Relaxed structures: HfZrO4

In HfZrO4, every O atom was replaced by S or Se. Each began in the structure of HfZrO4, and the atoms and the lattice relaxed within its symmetry.

HfZrO4 (R-3m), unstable to distortion according to a learned potential, relaxed in PBEsol (VASP):
{"group": "R-3m", "cell": {"a": 3.566, "c": 17.47}, "sites": [["Hf", "3a", 0, 0, 0], ["O", "6c", 0, 0, 0.1242], ["O", "6c", 0, 0, 0.3742], ["Zr", "3b", 0, 0, 0.5]]}

HfZrS4 (R-3m), unstable to distortion according to a learned potential, relaxed in PBEsol (VASP):
{"group": "R-3m", "cell": {"a": 4.685, "c": 17.305}, "sites": [["Hf", "3a", 0, 0, 0], ["S", "6c", 0, 0, 0.1449], ["S", "6c", 0, 0, 0.3527], ["Zr", "3b", 0, 0, 0.5]]}

HfZrSe4 (R-3m), relaxed in PBEsol (VASP):
{"group": "R-3m", "cell": {"a": 4.953, "c": 17.851}, "sites": [["Hf", "3a", 0, 0, 0], ["Se", "6c", 0, 0, 0.1477], ["Se", "6c", 0, 0, 0.3496], ["Zr", "3b", 0, 0, 0.5]]}
